Crystal record: TiNbO4 (Imm2)

TiNbO4 was derived from VNbO4 (Pmn21; itself made from VO2 by substitution) by replacing V by Ti.

PBE: plane-wave DFT (VASP), gave the structure
SevenNet-0: machine-learned potential, relaxed for itself

Computing times, on virtual CPUs of a shared server
Method | k-points | One run
PBE (VASP) | 10×10×10 | 3.1 min on 8 CPUs
SevenNet-0 | n/a | under 1 s on 1 CPU
One run is the wall time to compute the 6-atom cell from scratch, at fixed geometry with those k-points, plus any analysis of its bands, orbitals and charges, which differs between methods.

The density of states is a broadened average over interpolated bands, and can be 20% or more from the value at the Fermi level itself. PBE often misses the gap of magnetic compounds like this one. The spins were started parallel, and another order may lie lower.

Property | Method and value
Formation energy (eV/atom) | PBE gives −2.774
Spin moment per atom (μB) | PBE gives 0.11
Volume per atom (Å³) | PBE gives 18.47, SevenNet-0 gives 18.64
Bulk modulus (GPa) | SevenNet-0 gives 92
Density of states at E_F (states/eV per atom) | PBE gives 0.59

It has no band gap in PBE, and the states at the Fermi level are mainly Ti d and Nb d.

A sample of this composition has been made, with a cell that fits P42/mnm (quoted by Hiroi, 2015).

At 0 K, SevenNet-0 finds no imaginary vibration in a supercell of 48 atoms.

data_TiNbO4
_symmetry_space_group_name_H-M 'Imm2'
_symmetry_Int_Tables_number 44
_cell_length_a 3.947
_cell_length_b 6.176
_cell_length_c 9.092
_cell_angle_alpha 90
_cell_angle_beta 90
_cell_angle_gamma 90
loop_
_atom_site_label
_atom_site_fract_x
_atom_site_fract_y
_atom_site_fract_z
O1 0 0 0.0847
O2 0 0.2491 0.7505
O3 0 0.5 0.4151
Ti1 0 0 0.8643
Nb1 0.5 0 0.1348